Computed properties of Nb3Co3Cu2Al4 (C222)

This crystal was built from Ti3Co3Cu2Al4 (C222; itself made from TiAl by substitution) by replacing Ti by Nb.

The geometry is from PBEsol (VASP, 500 eV cutoff) under symmetry constraints. Values from the machine-learned potential MACE-MPA-0 follow a separate relaxation.

Computing times, on virtual CPUs of a shared server
Method | k-points | One run
PBEsol (VASP) | 7×7×4 | 3.7 min on 16 CPUs
MACE-MPA-0 | n/a | under 1 s on 1 CPU
One run is the wall time to compute the 12-atom cell from scratch, at fixed geometry with those k-points, plus any analysis of its bands, orbitals and charges, which differs between methods.

A machine-learned potential finds that this structure, once disturbed, distorts and gains at least 106 meV per atom. The density of states is a broadened average over interpolated bands, and can be 20% or more from the value at the Fermi level itself. The spins were started parallel, and another order may lie lower.

data_Nb3Co3Cu2Al4
_symmetry_space_group_name_H-M 'C222'
_symmetry_Int_Tables_number 21
_cell_length_a 5.163
_cell_length_b 8.257
_cell_length_c 7.827
_cell_angle_alpha 90
_cell_angle_beta 90
_cell_angle_gamma 90
loop_
_atom_site_label
_atom_site_fract_x
_atom_site_fract_y
_atom_site_fract_z
Al1 0.25 0.25 0.0103
Al2 0.25 0.25 0.6598
Nb1 0 0.5 0.1686
Nb2 0 0.5 0.5
Co1 0 0 0.1752
Co2 0 0 0.5
Cu1 0.25 0.25 0.3357

Formation energy (eV/atom): PBEsol gives −0.023, MACE-MPA-0 gives −0.069
Spin moment per atom (μB): PBEsol gives 0.20
Volume per atom (Å³): PBEsol gives 13.90, MACE-MPA-0 gives 14.43
Density of states within 0.4 eV of E_F (states/eV per atom): PBEsol gives 0.96

It has no band gap in PBEsol, and the states at the Fermi level are mainly Co d and Nb d.

At 0 K, MACE-MPA-0 finds it unstable, with imaginary vibration at the zone centre (down to 68i cm⁻¹).